Relaxed structures from a DFT study of Na on Y's site in YOF (R-3m)

They can include metastable forms and reference structures, such as a clean host or a free molecule. Learned potentials proposed many of the starting structures, and made any amorphous part.

A periodic cell (F44NaO44Y43, charge -1, atomic moments summing to 0.8 μB), relaxed in r2SCAN:
132
Lattice="-1.8981 -1.0959 12.5995 -11.3886 2.1917 -6.2998 3.7962 -10.9587 -6.2998" pbc="T T T"
O -7.592 -8.774 -10.382
O -5.612 -7.628 -8.667
O -7.59 -4.379 -8.615
Y -3.832 -8.775 -8.037
Y -5.713 -5.512 -8.039
Na -7.581 -8.771 -7.795
F -1.897 -9.872 -6.989
F -3.787 -6.573 -6.973
F -9.481 -3.295 -6.984
F -7.586 -6.491 -6.947
F -3.776 -8.755 -5.605
F -0.013 -8.763 -5.615
F -9.513 -5.478 -5.601
F -5.663 -5.472 -5.603
F -1.891 -5.476 -5.612
F -7.576 -2.206 -5.63
F -9.525 1.111 -5.607
F -7.592 -8.771 -5.502
Y -5.708 -9.86 -4.597
Y -1.908 -9.87 -4.567
Y -7.591 -6.596 -4.595
Y -3.784 -6.576 -4.564
Y 0.002 -6.57 -4.562
Y -9.482 -3.303 -4.566
Y -5.686 -3.297 -4.574
Y -7.582 -0.011 -4.582
Y 1.839 -9.834 -4.548
O -5.672 -7.664 -4.006
O -1.889 -7.673 -4.005
O 1.9 -7.644 -4.038
O -7.585 -4.387 -4.017
O -3.786 -4.382 -4.006
O -9.459 -1.118 -4.041
O -5.683 -1.106 -4.022
O 1.826 -9.826 -2.365
O -11.389 -0.093 -2.37
O -5.691 -9.866 -2.3
O -1.896 -9.869 -2.296
O -7.593 -6.58 -2.299
O -3.784 -6.576 -2.287
O 0.008 -6.584 -2.29
O -9.49 -3.295 -2.294
O -5.689 -3.293 -2.296
O -1.891 -3.293 -2.292
O -7.579 -0.009 -2.318
O -3.794 -0.005 -2.297
Y -9.492 -7.674 -1.738
Y -5.692 -7.675 -1.748
Y -1.884 -7.682 -1.736
Y 1.926 -7.708 -1.737
Y -7.594 -4.388 -1.746
Y -3.789 -4.387 -1.739
Y 0.009 -4.397 -1.735
Y -9.503 -1.065 -1.743
Y -5.695 -1.098 -1.747
Y -1.887 -1.097 -1.74
F -7.579 -8.766 -0.702
F -3.794 -8.771 -0.69
F -0.003 -8.772 -0.675
F -9.492 -5.494 -0.685
F -5.697 -5.483 -0.697
F -1.892 -5.484 -0.685
F -7.593 -2.19 -0.699
F -3.783 -2.19 -0.689
F 0.001 -2.207 -0.7
F -9.422 1.053 -0.658
F -0.02 -10.947 0.698
F -9.488 -7.722 0.694
F -5.682 -7.665 0.682
F -1.902 -7.675 0.686
F -7.593 -4.374 0.665
F -3.809 -4.396 0.669
F 0.003 -4.403 0.684
F -9.494 -1.121 0.69
F -5.705 -1.107 0.668
F -1.863 -1.077 0.693
Y -3.79 -8.775 1.737
Y -0.004 -8.765 1.74
Y -7.532 -8.737 1.75
Y -9.491 -5.476 1.721
Y -5.697 -5.473 1.731
Y -1.909 -5.489 1.739
Y 0.002 -2.267 1.748
Y -11.386 -2.198 1.733
Y -7.599 -2.192 1.723
Y -3.803 -2.198 1.72
O -5.665 -9.885 2.258
O -1.902 -9.868 2.295
O 1.878 -9.857 2.298
O -3.801 -6.579 2.29
O -0.007 -6.572 2.295
O -7.593 -6.546 2.259
O -9.489 -3.291 2.286
O -5.703 -3.291 2.28
O -1.926 -3.308 2.258
O -11.389 -0.024 2.296
O -7.592 -0.006 2.282
O -3.824 -0.021 2.261
O -3.8 -8.768 4.008
O -0.009 -8.762 4.014
O -5.694 -5.482 4.001
O -1.904 -5.478 4.009
O -11.383 -2.204 4.011
O -7.594 -2.195 4.001
O -3.805 -2.206 3.981
Y -1.906 -9.863 4.564
Y -3.804 -6.577 4.565
Y -0.006 -6.565 4.563
Y -9.486 -3.301 4.558
Y -5.693 -3.294 4.556
Y -1.885 -3.256 4.561
Y -11.384 -0.003 4.56
Y -7.588 -0.003 4.553
Y -3.757 -0.014 4.56
F -0.01 -10.957 5.597
F -1.903 -7.671 5.616
F -7.588 -4.388 5.608
F -3.8 -4.385 5.615
F 0 -4.388 5.621
F -9.495 -1.095 5.613
F -5.688 -1.11 5.607
F -1.971 -1.141 5.649
F -0.004 -6.568 6.975
F -5.688 -3.295 6.98
F -1.894 -3.317 6.996
F -7.573 -0.01 6.968
Y -3.789 -4.383 8.034
Y -5.686 -1.102 8.027
Y -1.882 -1.091 8.004
O -1.896 -5.486 8.597
O -3.792 -2.197 8.587
O -1.892 -1.098 10.307

A periodic cell (F44NaO44Y43, charge +1, atomic moments summing to 0.8 μB), relaxed in r2SCAN:
132
Lattice="-1.8981 -1.0959 12.5995 -11.3886 2.1917 -6.2998 3.7962 -10.9587 -6.2998" pbc="T T T"
O -7.967 -8.571 -9.866
O -5.582 -7.632 -8.679
O -7.571 -4.34 -8.618
Y -3.811 -8.777 -8.045
Y -5.699 -5.525 -8.04
Na -7.35 -8.926 -7.653
F -1.896 -9.878 -6.987
F -3.777 -6.572 -6.973
F -7.671 -6.514 -7.002
F -9.467 -3.272 -6.98
F -0.053 -8.739 -5.666
F -3.76 -8.751 -5.595
F -9.578 -5.462 -5.625
F -5.692 -5.498 -5.631
F -1.881 -5.487 -5.611
F -7.556 -2.203 -5.637
F -7.578 -8.782 -5.49
F -9.86 1.293 -5.329
Y 1.732 -9.777 -4.818
Y -5.7 -9.864 -4.583
Y -1.939 -9.866 -4.552
Y -7.579 -6.604 -4.601
Y -3.789 -6.574 -4.582
Y -0.015 -6.548 -4.551
Y -5.69 -3.305 -4.574
Y -7.568 -0.031 -4.551
Y -9.473 -3.321 -4.54
O -5.671 -7.662 -4.011
O -1.872 -7.68 -4.003
O 1.87 -7.74 -3.956
O -7.59 -4.404 -4.024
O -3.792 -4.389 -4.017
O -9.455 -1.141 -4.049
O -5.689 -1.112 -4.008
O 2.51 -10.224 -2.709
O -11.38 -0.153 -2.363
O -5.703 -9.868 -2.306
O -1.929 -9.885 -2.255
O -7.59 -6.587 -2.307
O -3.771 -6.579 -2.3
O 0.011 -6.547 -2.259
O -9.481 -3.314 -2.273
O -5.685 -3.293 -2.288
O -1.901 -3.285 -2.303
O -7.58 -0.013 -2.314
O -3.797 -0.011 -2.304
Y -9.467 -7.676 -1.762
Y -5.69 -7.671 -1.76
Y -1.9 -7.665 -1.761
Y -1.892 -1.106 -1.776
Y 1.964 -7.514 -1.693
Y -7.581 -4.397 -1.739
Y -3.794 -4.388 -1.743
Y -0.01 -4.357 -1.741
Y -9.489 -1.095 -1.731
Y -5.695 -1.102 -1.733
F 0.43 -9.023 -1.078
F -7.56 -8.789 -0.697
F -3.813 -8.746 -0.679
F -9.493 -5.55 -0.655
F -5.69 -5.495 -0.707
F -1.91 -5.483 -0.673
F -7.569 -2.184 -0.676
F -3.747 -2.166 -0.66
F 0.019 -2.214 -0.693
F -9.36 1.017 -0.626
F -1.725 -7.78 0.564
F -0.068 -10.903 0.675
F -9.496 -7.833 0.736
F -5.701 -7.652 0.695
F -7.598 -4.379 0.66
F -3.828 -4.377 0.671
F 0.002 -4.412 0.695
F -9.503 -1.13 0.701
F -5.661 -1.082 0.71
F -1.778 -1.029 0.741
Y -3.777 -8.79 1.705
Y -7.461 -8.682 1.747
Y -9.479 -5.467 1.726
Y -5.684 -5.465 1.713
Y -1.9 -5.507 1.73
Y -11.386 -2.197 1.728
Y -7.609 -2.187 1.724
Y -3.813 -2.213 1.726
Y 0.017 -8.779 1.781
Y -0.017 -2.364 1.764
O -5.646 -9.892 2.223
O -3.762 -6.606 2.24
O -1.91 -9.866 2.288
O 1.894 -9.862 2.285
O -0.009 -6.58 2.316
O -7.598 -6.527 2.259
O -9.487 -3.296 2.282
O -5.72 -3.287 2.285
O -1.95 -3.329 2.253
O -11.402 -0.021 2.298
O -7.594 -0.004 2.288
O -3.763 0.048 2.344
O -3.811 -8.768 3.984
O -0.001 -8.776 4.006
O -5.684 -5.512 3.975
O -1.905 -5.484 4.006
O -3.828 -2.252 3.972
O -11.385 -2.199 4.001
O -7.62 -2.172 4.03
Y -1.941 -9.857 4.517
Y -11.416 0.009 4.532
Y -3.794 -6.589 4.551
Y -0.011 -6.576 4.576
Y -9.482 -3.264 4.566
Y -5.722 -3.343 4.558
Y -1.884 -3.288 4.567
Y -3.911 -0.149 4.605
Y -7.631 0.009 4.569
F -0.036 -10.95 5.545
F -1.9 -7.677 5.609
F -7.577 -4.406 5.598
F -3.817 -4.399 5.613
F -0.003 -4.433 5.643
F -5.683 -1.151 5.595
F -2.002 -1.069 5.596
F -9.633 -1.016 5.702
F -7.556 -0.039 6.945
F -0.005 -6.631 7.018
F -5.702 -3.298 6.983
F -1.896 -3.287 6.965
Y -3.801 -4.383 8.011
Y -5.699 -1.113 8.036
Y -1.884 -1.091 7.988
O -1.904 -5.477 8.591
O -3.792 -2.188 8.564
O -1.909 -1.092 10.293

A periodic cell (F22NaO22Y21, charge +2, net moment 2 μB), relaxed in HSE06:
66
Lattice="7.5924 -6.5752 0 -7.5924 -2.1917 6.2998 -1.8981 -7.6711 -6.2998" pbc="T T T"
F -0.392 -8.565 -5.258
Y 3.566 -13.026 -4.886
Y 1.887 -9.815 -4.537
O 0.067 -10.997 -4.037
O 3.748 -11.032 -3.974
O 1.973 -14.171 -3.927
O -2.008 -7.264 -3.383
O -2.982 -6.795 -2.758
O -1.893 -10.024 -2.378
O -0.027 -6.6 -2.386
O -0.037 -13.171 -2.262
O 1.934 -9.798 -2.281
O 5.691 -9.809 -2.347
Y -3.806 -10.938 -1.756
Y -0.004 -10.945 -1.777
Y 5.724 -7.643 -1.817
Y 3.849 -10.75 -1.681
Y -5.835 -7.811 -1.7
Y 1.891 -7.657 -1.749
Y -0.071 -4.379 -1.742
F 2.386 -12.329 -1.182
Na -1.695 -7.918 -1.204
F 1.805 -5.513 -0.776
F -7.58 -8.83 -0.68
F -3.888 -8.7 -0.734
F -1.981 -5.363 -0.669
F -0.016 -2.226 -0.698
F -1.95 -12.157 -0.628
F -5.902 -11.944 -0.559
F 0.149 -8.84 -0.585
F 3.917 -8.678 -0.637
F 0.145 -11.147 0.528
F 3.712 -4.384 0.568
F -3.805 -10.981 0.681
F -5.773 -7.565 0.651
F 1.983 -7.607 0.731
F 0.009 -4.415 0.71
F -3.956 -4.326 0.654
F -1.927 -14.475 0.764
F -1.895 -7.66 0.874
F -1.639 -0.931 0.871
Y -1.899 -12.062 1.704
Y -3.754 -8.765 1.693
Y -7.455 -8.654 1.682
Y 0.011 -8.721 1.73
Y -1.962 -5.504 1.716
Y -0.021 -2.407 1.744
Y 3.77 -8.777 1.765
Y 1.878 -5.498 1.774
Y -5.717 -5.447 1.77
O -1.842 -9.905 2.231
O -5.673 -9.82 2.248
O -1.973 -3.321 2.239
O 1.854 -9.84 2.311
O -7.628 -6.555 2.308
O -3.857 -6.569 2.263
O -0.012 -6.536 2.312
O -3.787 -8.778 3.951
O -0.02 -8.73 4.002
O -5.746 -5.479 3.98
O -1.986 -5.454 4.01
O -3.842 -2.243 3.975
Y -3.877 -6.576 4.476
Y -0.057 -6.541 4.527
Y -5.76 -3.311 4.538
F -1.967 -7.656 5.52

A periodic cell (F22NaO22Y21, charge +1, net moment 1 μB), relaxed in HSE06:
66
Lattice="7.5924 -6.5752 0 -7.5924 -2.1917 6.2998 -1.8981 -7.6711 -6.2998" pbc="T T T"
F -0.397 -8.548 -5.253
Y 3.63 -13.05 -4.817
Y -1.933 -10.044 -4.544
Y 1.905 -9.825 -4.534
O 0.053 -10.986 -4.044
O 3.77 -11.008 -3.957
O 1.941 -14.181 -3.943
O -2.3 -7.454 -3.557
O -3.163 -6.937 -2.712
O -1.897 -10.064 -2.366
O 0.124 -6.506 -2.361
O -0.023 -13.17 -2.261
O 1.92 -9.803 -2.286
O 5.704 -9.804 -2.33
Y -0.004 -10.944 -1.773
Y 1.887 -7.618 -1.755
Y 5.721 -7.647 -1.797
Y -3.805 -10.945 -1.744
Y 3.848 -10.759 -1.694
Y -5.815 -7.808 -1.701
Y -0.033 -4.408 -1.74
Na -1.647 -7.828 -1.339
F 2.362 -12.316 -1.126
F -7.569 -8.826 -0.699
F -3.924 -8.755 -0.689
F 3.881 -8.704 -0.665
F 1.909 -5.457 -0.666
F -1.993 -5.364 -0.678
F 0.025 -2.206 -0.692
F -1.929 -12.146 -0.628
F -5.898 -11.936 -0.567
F 0.136 -8.835 -0.6
F 0.153 -11.119 0.534
F 3.784 -4.34 0.611
F -1.901 -14.418 0.747
F -3.791 -11.005 0.678
F -5.786 -7.578 0.683
F 1.961 -7.619 0.728
F -0.01 -4.397 0.714
F -3.945 -4.324 0.665
F -1.89 -7.658 0.828
F 5.827 -7.582 0.751
Y -1.898 -12.062 1.716
Y -3.753 -8.766 1.689
Y 3.769 -8.765 1.746
Y 0.004 -8.724 1.718
Y -1.948 -5.5 1.713
Y -7.478 -8.663 1.781
Y -5.712 -5.45 1.767
Y 1.887 -5.487 1.762
O -1.846 -9.895 2.232
O -5.653 -9.841 2.23
O -1.977 -3.315 2.247
O 1.853 -9.841 2.307
O -3.837 -6.567 2.262
O -7.627 -6.519 2.303
O -0.009 -6.54 2.308
O -3.773 -8.756 3.956
O -0.024 -8.729 3.998
O -5.72 -5.477 3.976
O -1.967 -5.458 4.013
O -3.837 -2.239 3.959
Y -3.855 -6.569 4.497
Y -0.038 -6.54 4.537
Y -5.755 -3.299 4.531
F -1.941 -7.647 5.545

A periodic cell (F22NaO22Y21), relaxed in HSE06:
66
Lattice="7.5924 -6.5752 0 -7.5924 -2.1917 6.2998 -1.8981 -7.6711 -6.2998" pbc="T T T"
F -0.346 -8.562 -5.359
Y 3.687 -13.092 -4.767
Y -1.96 -9.917 -4.468
Y 1.903 -9.837 -4.532
O 3.783 -10.981 -3.994
O 0.035 -10.942 -4.029
O 1.91 -7.674 -4.039
O -2.245 -7.486 -3.676
O -3.236 -6.9 -2.713
O -0.001 -13.15 -2.278
O -1.901 -10.074 -2.319
O 1.939 -9.853 -2.282
O 5.703 -9.817 -2.33
O 0.156 -6.489 -2.304
Y 0.004 -10.946 -1.763
Y 3.884 -10.875 -1.752
Y -5.739 -7.795 -1.754
Y 5.711 -7.656 -1.787
Y -3.808 -10.947 -1.735
Y 1.894 -7.654 -1.741
Y -0.015 -4.392 -1.713
Na -1.695 -7.794 -1.408
F 2.299 -12.298 -1.011
F -7.552 -8.801 -0.751
F 3.853 -8.762 -0.693
F 0.015 -2.184 -0.713
F -1.919 -12.138 -0.631
F -5.865 -11.945 -0.59
F -3.949 -8.786 -0.648
F 0.112 -8.839 -0.621
F 1.928 -5.435 -0.641
F -1.941 -5.337 -0.633
F 0.13 -11.103 0.566
F 3.797 -4.332 0.634
F -1.881 -14.365 0.686
F -3.796 -10.998 0.682
F -5.798 -7.615 0.726
F 1.936 -7.632 0.701
F 5.746 -7.626 0.678
F -3.914 -4.351 0.686
F 0.003 -4.341 0.74
F -1.903 -7.655 0.813
Y -1.894 -12.058 1.715
Y -3.787 -8.76 1.699
Y 3.762 -8.775 1.723
Y -0.013 -8.722 1.708
Y -1.933 -5.485 1.719
Y -5.71 -5.475 1.765
Y 1.886 -5.451 1.753
Y -7.574 -8.693 1.856
O -1.867 -9.891 2.238
O 1.844 -9.846 2.295
O -3.826 -6.57 2.281
O -7.632 -6.527 2.321
O 0.001 -6.534 2.298
O 3.799 -6.531 2.31
O -1.967 -3.295 2.263
O -3.831 -2.236 3.946
O -3.786 -8.765 3.974
O -0.027 -8.731 3.984
O -5.701 -5.475 3.984
O -1.948 -5.456 4.017
Y -3.832 -6.575 4.519
Y -0.009 -6.546 4.539
Y -5.75 -3.284 4.53
F -1.925 -7.653 5.542

A periodic cell (F22NaO22Y21, charge -1, net moment 1 μB), relaxed in HSE06:
66
Lattice="7.5924 -6.5752 0 -7.5924 -2.1917 6.2998 -1.8981 -7.6711 -6.2998" pbc="T T T"
F -0.055 -8.736 -5.591
Y 1.91 -9.85 -4.568
Y 3.713 -13.104 -4.537
Y -1.895 -9.976 -4.538
O -1.894 -7.68 -4.083
O 0.045 -10.973 -4.028
O 3.801 -10.931 -4.035
O 1.937 -7.682 -4.039
O -1.9 -9.975 -2.377
O -3.871 -6.528 -2.378
O 0.093 -6.528 -2.378
O 0.008 -13.144 -2.297
O -5.705 -9.873 -2.322
O 1.92 -9.865 -2.315
O 5.69 -9.856 -2.312
Y -3.782 -10.927 -1.756
Y -5.651 -7.668 -1.752
Y 1.868 -7.675 -1.754
Y -0.027 -4.419 -1.75
Y 3.818 -10.992 -1.75
Y -0.003 -10.924 -1.749
Y 5.688 -7.671 -1.746
Na -1.888 -7.678 -1.498
F -1.891 -12.094 -0.669
F -5.719 -12.041 -0.68
F 1.886 -12.049 -0.679
F -7.574 -8.763 -0.703
F -3.88 -8.805 -0.654
F 0.072 -8.805 -0.66
F 3.816 -8.754 -0.677
F 1.911 -5.468 -0.674
F -0.01 -2.2 -0.694
F -1.896 -5.386 -0.641
F -1.891 -14.321 0.713
F -3.774 -10.978 0.67
F -0.014 -10.964 0.69
F 1.902 -7.661 0.688
F -5.699 -7.638 0.707
F 5.741 -7.64 0.714
F -3.84 -4.378 0.689
F 0.028 -4.396 0.706
F 3.802 -4.381 0.682
F -1.899 -7.668 0.806
Y -1.899 -12.049 1.735
Y -3.77 -8.758 1.714
Y -0.018 -8.752 1.713
Y 3.782 -8.775 1.729
Y -5.706 -5.455 1.742
Y -1.915 -5.503 1.721
Y -7.498 -8.714 1.763
Y 1.9 -5.49 1.75
O -1.897 -9.873 2.3
O 1.878 -9.85 2.295
O -3.821 -6.562 2.301
O 0.009 -6.564 2.307
O 3.774 -6.595 2.274
O -7.598 -6.54 2.278
O -1.933 -3.31 2.258
O -3.798 -8.76 3.994
O -0.01 -8.76 4.003
O -5.708 -5.473 4.004
O -1.903 -5.475 4.002
Y -3.806 -6.57 4.546
Y 0.005 -6.567 4.556
Y -5.707 -3.279 4.553
F -1.908 -7.665 5.598

A periodic cell (F22NaO22Y21, charge -2), relaxed in HSE06:
66
Lattice="7.5924 -6.5752 0 -7.5924 -2.1917 6.2998 -1.8981 -7.6711 -6.2998" pbc="T T T"
F 0.05 -8.794 -5.641
Y 1.925 -9.874 -4.563
Y 3.831 -13.174 -4.507
Y -1.893 -9.839 -4.522
O -1.891 -7.683 -4.144
O 0.043 -10.956 -4.02
O 3.824 -10.949 -4.014
O 1.92 -7.698 -4.029
O 0.006 -13.145 -2.29
O -1.899 -10.012 -2.342
O -5.717 -9.877 -2.316
O 1.913 -9.873 -2.316
O 5.69 -9.846 -2.3
O -3.918 -6.509 -2.321
O 0.13 -6.505 -2.325
Y -3.776 -10.934 -1.763
Y 1.871 -7.673 -1.756
Y 3.801 -10.991 -1.743
Y -0.013 -10.928 -1.75
Y -5.661 -7.666 -1.739
Na -1.894 -7.674 -1.68
Y 5.683 -7.671 -1.744
Y -0.018 -4.416 -1.735
F -5.681 -12.07 -0.707
F -1.898 -12.081 -0.671
F -7.605 -8.777 -0.694
F 0.083 -8.814 -0.651
F 3.783 -8.765 -0.689
F -0.008 -2.166 -0.691
F 1.863 -12.041 -0.639
F -3.892 -8.82 -0.647
F 1.94 -5.46 -0.649
F -1.897 -5.37 -0.635
F -1.895 -14.221 0.674
F -3.778 -10.982 0.681
F -0.032 -10.962 0.704
F -5.721 -7.655 0.713
F 1.901 -7.656 0.698
F 5.647 -7.688 0.668
F -3.844 -4.38 0.7
F 0.034 -4.37 0.704
F 3.83 -4.386 0.688
F -1.906 -7.661 0.798
Y -1.901 -12.054 1.742
Y -3.796 -8.756 1.713
Y 3.776 -8.772 1.735
Y -0.028 -8.748 1.709
Y -1.899 -5.484 1.714
Y -7.617 -8.786 1.788
Y -5.724 -5.48 1.751
Y 1.92 -5.467 1.755
O -1.91 -9.864 2.297
O 1.866 -9.863 2.292
O -7.616 -6.553 2.294
O -3.818 -6.558 2.3
O 0.019 -6.558 2.295
O 3.787 -6.599 2.288
O -1.933 -3.291 2.264
O -3.798 -8.756 3.996
O -0.013 -8.757 3.99
O -5.702 -5.477 4.015
O -1.892 -5.486 3.99
Y -3.794 -6.572 4.553
Y 0.008 -6.566 4.555
Y -5.708 -3.282 4.555
F -1.893 -7.671 5.598

A periodic cell (F22NaO22Y21, charge +2, net moment 2 μB), relaxed in DD-RSH-CAM:
66
Lattice="7.5924 -6.5752 0 -7.5924 -2.1917 6.2998 -1.8981 -7.6711 -6.2998" pbc="T T T"
F -0.423 -8.541 -5.225
Y 3.63 -13.051 -4.823
Y -1.929 -10.06 -4.527
Y 1.903 -9.813 -4.52
O 1.946 -14.186 -3.954
O 0.074 -10.985 -4.025
O 3.776 -11.001 -3.977
O 1.879 -7.585 -4.004
O -2.265 -7.346 -3.47
O -3.186 -6.873 -2.692
O -1.906 -10.093 -2.363
O 0.078 -6.536 -2.351
O -0.035 -13.174 -2.266
O 1.96 -9.806 -2.271
O 5.711 -9.78 -2.327
Y 0.004 -10.95 -1.771
Y -3.82 -10.97 -1.741
Y 3.875 -10.794 -1.703
Y -5.807 -7.797 -1.73
Y 1.987 -7.697 -1.681
Y -0.039 -4.274 -1.695
Na -1.852 -8.018 -1.273
F 2.368 -12.318 -1.185
F 1.854 -5.482 -0.779
F -7.539 -8.839 -0.686
F -3.948 -8.777 -0.672
F 3.887 -8.716 -0.664
F -1.91 -5.352 -0.695
F 0.026 -2.184 -0.708
F -1.964 -12.155 -0.61
F 0.119 -8.797 -0.632
F -5.894 -11.923 -0.542
F 0.148 -11.151 0.532
F -5.799 -7.547 0.638
F -3.926 -4.36 0.645
F 3.756 -4.384 0.597
F -1.894 -14.419 0.719
F -3.815 -10.975 0.73
F 1.98 -7.608 0.703
F 0.033 -4.367 0.706
F -1.911 -7.664 0.842
F 5.872 -7.569 0.792
Y -7.482 -8.644 1.608
Y -1.893 -12.054 1.716
Y -3.755 -8.769 1.712
Y 3.788 -8.778 1.745
Y 0.005 -8.706 1.71
Y -1.96 -5.516 1.706
Y -5.705 -5.451 1.772
Y 1.894 -5.484 1.767
O -1.833 -9.891 2.236
O -1.971 -3.336 2.241
O 1.859 -9.836 2.279
O -3.855 -6.582 2.278
O -0.012 -6.527 2.291
O -7.611 -6.582 2.351
O -3.829 -2.236 3.948
O -3.759 -8.786 3.974
O -0.001 -8.713 3.985
O -1.983 -5.467 4.006
O -5.716 -5.446 3.98
Y -1.843 -9.809 4.5
Y -3.86 -6.582 4.504
Y -0.061 -6.533 4.52
Y -5.732 -3.281 4.5
F -1.934 -7.649 5.547

A periodic cell (F22NaO22Y21, charge +1, net moment 1 μB), relaxed in DD-RSH-CAM:
66
Lattice="7.5924 -6.5752 0 -7.5924 -2.1917 6.2998 -1.8981 -7.6711 -6.2998" pbc="T T T"
F -0.415 -8.538 -5.213
Y 3.634 -13.054 -4.819
Y -1.932 -10.054 -4.544
Y 1.91 -9.829 -4.531
O 0.06 -10.989 -4.044
O 3.775 -11.008 -3.954
O 1.939 -14.185 -3.945
O -2.304 -7.453 -3.561
O -3.139 -6.952 -2.721
O -1.902 -10.086 -2.371
O 0.137 -6.493 -2.363
O -0.027 -13.171 -2.261
O 1.924 -9.799 -2.285
O 5.704 -9.795 -2.33
Y -0.004 -10.943 -1.777
Y 1.885 -7.616 -1.755
Y 5.725 -7.64 -1.798
Y -3.811 -10.947 -1.746
Y 3.85 -10.75 -1.69
Y -5.826 -7.814 -1.701
Y -0.029 -4.399 -1.743
Na -1.643 -7.826 -1.336
F 2.387 -12.331 -1.171
F -7.564 -8.837 -0.696
F -3.953 -8.775 -0.675
F 3.881 -8.703 -0.664
F 1.918 -5.455 -0.66
F -1.985 -5.327 -0.662
F 0.033 -2.202 -0.692
F -1.935 -12.159 -0.621
F -5.91 -11.926 -0.557
F 0.125 -8.83 -0.599
F 0.166 -11.13 0.516
F 3.797 -4.341 0.609
F -3.789 -11.012 0.682
F -5.799 -7.566 0.676
F 1.958 -7.621 0.731
F -0.004 -4.391 0.717
F -3.964 -4.325 0.658
F -1.898 -14.423 0.752
F -1.896 -7.654 0.825
F 5.829 -7.584 0.752
Y -1.895 -12.059 1.717
Y -3.751 -8.761 1.689
Y 3.763 -8.772 1.744
Y -0.004 -8.714 1.715
Y -1.952 -5.505 1.714
Y -7.468 -8.657 1.782
Y -5.716 -5.451 1.774
Y 1.889 -5.487 1.758
O -1.848 -9.893 2.229
O -5.645 -9.84 2.227
O -1.982 -3.32 2.242
O 1.841 -9.84 2.305
O -3.841 -6.565 2.266
O -7.631 -6.513 2.305
O -0.011 -6.533 2.309
O -3.774 -8.763 3.958
O -0.023 -8.728 3.994
O -5.714 -5.477 3.979
O -1.97 -5.455 4.015
O -3.84 -2.241 3.951
Y -3.851 -6.579 4.501
Y -0.043 -6.543 4.537
Y -5.755 -3.297 4.52
F -1.937 -7.648 5.549

A periodic cell (F22NaO22Y21, charge -1, net moment 1 μB), relaxed in DD-RSH-CAM:
66
Lattice="7.5924 -6.5752 0 -7.5924 -2.1917 6.2998 -1.8981 -7.6711 -6.2998" pbc="T T T"
F -0.057 -8.733 -5.586
Y 3.702 -13.094 -4.551
Y 1.905 -9.842 -4.569
Y -1.897 -9.99 -4.549
O -1.892 -7.679 -4.115
O 0.042 -10.98 -4.03
O 3.791 -10.926 -4.038
O 1.941 -7.675 -4.042
O -1.9 -10.011 -2.388
O -3.901 -6.51 -2.391
O 0.118 -6.511 -2.391
O 0.003 -13.145 -2.3
O -5.7 -9.872 -2.328
O 1.912 -9.857 -2.32
O 5.687 -9.862 -2.318
Y 3.808 -10.988 -1.751
Y -3.784 -10.932 -1.756
Y -5.656 -7.666 -1.754
Y 1.872 -7.668 -1.753
Y -0.022 -4.415 -1.753
Y -0.002 -10.929 -1.748
Y 5.691 -7.675 -1.742
Na -1.891 -7.678 -1.489
F -1.89 -12.103 -0.663
F -5.723 -12.044 -0.677
F 1.884 -12.048 -0.672
F -7.571 -8.763 -0.706
F 0.083 -8.811 -0.652
F 3.821 -8.75 -0.674
F 1.914 -5.465 -0.668
F -0.009 -2.205 -0.698
F -3.894 -8.81 -0.645
F -1.897 -5.371 -0.634
F -1.892 -14.323 0.718
F -3.772 -10.978 0.672
F -0.015 -10.961 0.695
F 1.902 -7.661 0.692
F -5.699 -7.636 0.715
F 5.746 -7.637 0.718
F -3.844 -4.377 0.693
F 0.027 -4.398 0.714
F 3.803 -4.381 0.688
F -1.898 -7.671 0.824
Y -1.9 -12.05 1.733
Y -3.763 -8.761 1.72
Y -0.015 -8.756 1.719
Y 3.787 -8.772 1.728
Y -7.486 -8.702 1.748
Y -1.92 -5.508 1.726
Y -5.704 -5.447 1.743
Y 1.895 -5.498 1.753
O -1.894 -9.877 2.303
O 1.884 -9.847 2.298
O -3.822 -6.563 2.3
O 0.006 -6.568 2.309
O 3.77 -6.589 2.271
O -7.592 -6.536 2.275
O -1.93 -3.319 2.256
O -3.793 -8.76 3.994
O -0.008 -8.763 4.004
O -5.7 -5.471 4.001
O -1.903 -5.479 4.002
Y -3.806 -6.573 4.545
Y 0.005 -6.571 4.56
Y -5.704 -3.278 4.557
F -1.912 -7.664 5.593

A periodic cell (F22NaO22Y21, charge -2), relaxed in DD-RSH-CAM:
66
Lattice="7.5924 -6.5752 0 -7.5924 -2.1917 6.2998 -1.8981 -7.6711 -6.2998" pbc="T T T"
F 0.052 -8.797 -5.641
Y 1.924 -9.871 -4.563
Y 3.833 -13.176 -4.505
Y -1.893 -9.838 -4.519
O -1.89 -7.682 -4.161
O 0.047 -10.96 -4.019
O 3.824 -10.946 -4.014
O 1.925 -7.697 -4.027
O 0.005 -13.145 -2.295
O -1.9 -10.035 -2.35
O -5.718 -9.879 -2.32
O 1.916 -9.874 -2.317
O 5.691 -9.843 -2.302
O -3.939 -6.499 -2.33
O 0.149 -6.491 -2.335
Y -3.774 -10.935 -1.762
Y 1.868 -7.671 -1.756
Y 3.805 -10.994 -1.745
Y -0.016 -10.926 -1.749
Y -5.662 -7.666 -1.74
Na -1.895 -7.675 -1.679
Y 5.685 -7.669 -1.743
Y -0.021 -4.417 -1.732
F -5.68 -12.073 -0.71
F -1.898 -12.086 -0.67
F -7.604 -8.777 -0.699
F 3.782 -8.766 -0.694
F -0.008 -2.167 -0.695
F 1.858 -12.037 -0.639
F -3.905 -8.826 -0.646
F 0.094 -8.82 -0.649
F 1.945 -5.454 -0.647
F -1.898 -5.359 -0.632
F -1.893 -14.22 0.677
F -3.778 -10.985 0.684
F -0.033 -10.962 0.711
F -5.723 -7.652 0.717
F 1.903 -7.657 0.701
F 5.645 -7.688 0.666
F -3.847 -4.378 0.702
F 0.034 -4.37 0.71
F 3.833 -4.385 0.694
F -1.906 -7.662 0.813
Y -1.901 -12.053 1.741
Y -3.793 -8.755 1.71
Y 3.779 -8.771 1.732
Y -0.031 -8.747 1.706
Y -5.723 -5.477 1.748
Y -1.901 -5.487 1.712
Y -7.616 -8.788 1.789
Y 1.918 -5.47 1.751
O -1.911 -9.864 2.303
O 1.866 -9.861 2.296
O -7.614 -6.55 2.298
O -3.822 -6.558 2.305
O 0.019 -6.558 2.302
O 3.783 -6.601 2.289
O -1.937 -3.294 2.265
O -3.797 -8.757 3.993
O -0.011 -8.757 3.988
O -5.703 -5.476 4.011
O -1.892 -5.488 3.987
Y -3.795 -6.573 4.554
Y 0.007 -6.565 4.559
Y -5.708 -3.282 4.558
F -1.893 -7.67 5.594
